Relaxed structures: Ta3CN2

One point defect at a time was put into Ta3CN2: C-on-N antisite (site 3 of 3); Ta vacancy (site 1 of 4); Ta vacancy (site 3 of 4). The perfect cell has 24 atoms. Its lattice was held, and the atoms relaxed.

Ta3CN2 (Pmm2), relaxed in r2SCAN (VASP):
{"group": "Pmm2", "cell": {"a": 2.927, "b": 9.058, "c": 5.281}, "sites": [["C", "2h", 0.5, 0.3018, 0.3008], ["N", "1c", 0.5, 0, 0.3943], ["N", "1d", 0.5, 0.5, 0.8856], ["N", "2h", 0.5, 0.192, 0.8062], ["Ta", "1c", 0.5, 0, 0.0073], ["Ta", "1d", 0.5, 0.5, 0.5], ["Ta", "2g", 0, 0.1672, 0.4997], ["Ta", "2g", 0, 0.3326, 0.9997]]}

A neutral C-on-N antisite (site 3 of 3) in Ta3CN2 (Pmm2), 24-atom cell, relaxed in r2SCAN (VASP):
24
Lattice="-5.8549 0 0 2.9274 0 5.2813 0 9.0579 0" pbc="T T T"
Ta -4.396 3.016 0.009
Ta -1.459 3.016 0.009
Ta -4.396 6.042 0.009
Ta -1.459 6.042 0.009
N -2.927 4.529 0.608
C 0 4.529 0.59
N -2.927 1.731 1.03
N 0 1.724 1.018
N -2.927 7.327 1.03
N 0 7.334 1.018
Ta -4.392 1.511 2.634
Ta -1.463 1.511 2.634
Ta -4.392 7.547 2.634
Ta -1.463 7.547 2.634
Ta -2.927 4.529 2.661
Ta 0 4.529 2.665
N -2.927 0 3.186
N 0 0 3.186
C -2.927 2.709 3.694
C 0 2.706 3.696
C -2.927 6.349 3.694
C 0 6.352 3.696
Ta -2.927 0 5.232
Ta 0 0 5.237

A neutral C-on-N antisite (site 3 of 3) in Ta3CN2 (Pmm2), 24-atom cell, relaxed in PBEsol (VASP):
24
Lattice="-5.8261 0 0 2.913 0 5.254 0 9.0016 0" pbc="T T T"
Ta -4.372 2.995 0.013
Ta -1.454 2.995 0.013
Ta -4.372 6.007 0.013
Ta -1.454 6.007 0.013
N -2.913 4.501 0.604
C 0 4.501 0.577
N -2.913 1.726 1.027
N 0 1.72 1.016
N -2.913 7.275 1.027
N 0 7.281 1.016
Ta -4.37 1.499 2.616
Ta -1.456 1.499 2.616
Ta -4.37 7.503 2.616
Ta -1.456 7.503 2.616
Ta -2.913 4.501 2.654
Ta 0 4.501 2.653
N -2.913 0 3.157
N 0 0 3.158
C -2.913 2.682 3.683
C 0 2.682 3.683
C -2.913 6.319 3.683
C 0 6.32 3.683
Ta -2.913 0 5.199
Ta 0 0 5.203

A neutral Ta vacancy (site 1 of 4) in Ta3CN2 (Pmm2), 24-atom cell, relaxed in r2SCAN (VASP):
23
Lattice="-5.8549 0 0 2.9274 0 5.2813 0 9.0579 0" pbc="T T T"
Ta -4.413 3.023 0.026
Ta -1.442 3.023 0.026
Ta -4.413 6.035 0.026
Ta -1.442 6.035 0.026
N -2.927 4.529 0.633
N 0 4.529 0.631
N -2.927 1.744 0.987
N -2.927 7.313 0.987
N 0 1.826 1.083
N 0 7.231 1.083
Ta -4.394 1.524 2.616
Ta -1.46 1.524 2.616
Ta -4.394 7.534 2.616
Ta -1.46 7.534 2.616
Ta -2.927 4.529 2.687
Ta 0 4.529 2.687
N -2.927 0 2.929
N 0 0 3.176
C -2.927 2.694 3.712
C 0 2.681 3.743
C -2.927 6.364 3.712
C 0 6.377 3.743
Ta 0 0 5.214

A neutral Ta vacancy (site 1 of 4) in Ta3CN2 (Pmm2), 24-atom cell, relaxed in PBEsol (VASP):
23
Lattice="-5.8261 0 0 2.913 0 5.254 0 9.0016 0" pbc="T T T"
Ta -4.39 3.002 0.027
Ta -1.436 3.002 0.027
Ta -4.39 5.999 0.027
Ta -1.436 5.999 0.027
N -2.913 4.501 0.62
N 0 4.501 0.621
N -2.913 1.74 0.992
N -2.913 7.262 0.992
N 0 1.82 1.075
N 0 7.182 1.075
Ta -4.372 1.506 2.599
Ta -1.454 1.506 2.599
Ta -4.372 7.495 2.599
Ta -1.454 7.495 2.599
Ta -2.913 4.501 2.671
Ta 0 4.501 2.672
N -2.913 0 2.939
N 0 0 3.142
C -2.913 2.675 3.695
C 0 2.654 3.727
C -2.913 6.327 3.695
C 0 6.348 3.727
Ta 0 0 5.183

A neutral Ta vacancy (site 3 of 4) in Ta3CN2 (Pmm2), 24-atom cell, relaxed in r2SCAN (VASP):
23
Lattice="-5.8549 0 0 2.9274 0 5.2813 0 9.0579 0" pbc="T T T"
Ta -4.391 2.929 0.021
Ta -4.391 6.039 0.081
Ta -1.464 6.026 0.067
N -2.949 4.487 0.63
N 0.021 4.487 0.63
N -2.78 1.703 0.831
N -0.148 1.703 0.831
N -2.953 7.314 1.098
N 0.026 7.314 1.098
Ta -1.464 1.504 2.572
Ta -2.915 4.58 2.67
Ta -0.013 4.58 2.67
Ta -1.464 7.502 2.689
Ta 1.464 7.631 2.729
N -2.847 9.03 3.204
N -0.08 9.03 3.204
C -2.823 2.832 3.659
C -0.104 2.832 3.659
C -2.937 6.358 3.787
C 0.009 6.358 3.787
Ta 1.464 3.036 5.127
Ta -2.914 9.01 5.207
Ta -0.014 9.01 5.207

A neutral Ta vacancy (site 3 of 4) in Ta3CN2 (Pmm2), 24-atom cell, relaxed in PBEsol (VASP):
23
Lattice="-5.8261 0 0 2.913 0 5.254 0 9.0016 0" pbc="T T T"
Ta -4.37 2.925 0.047
Ta -4.37 6.001 0.063
Ta -1.457 6.001 0.052
N -2.93 4.476 0.617
N 0.016 4.476 0.617
N -2.779 1.706 0.874
N -0.134 1.706 0.874
N -2.934 7.271 1.07
N 0.021 7.271 1.07
Ta -1.457 1.491 2.565
Ta -2.903 4.524 2.652
Ta -0.01 4.524 2.652
Ta -1.457 7.458 2.652
Ta 1.457 7.579 2.688
N -2.841 8.972 3.174
N -0.072 8.972 3.174
C -2.822 2.781 3.673
C -0.091 2.781 3.673
C -2.921 6.312 3.746
C 0.008 6.312 3.746
Ta 1.457 3.023 5.146
Ta -2.908 8.979 5.174
Ta -0.005 8.979 5.174
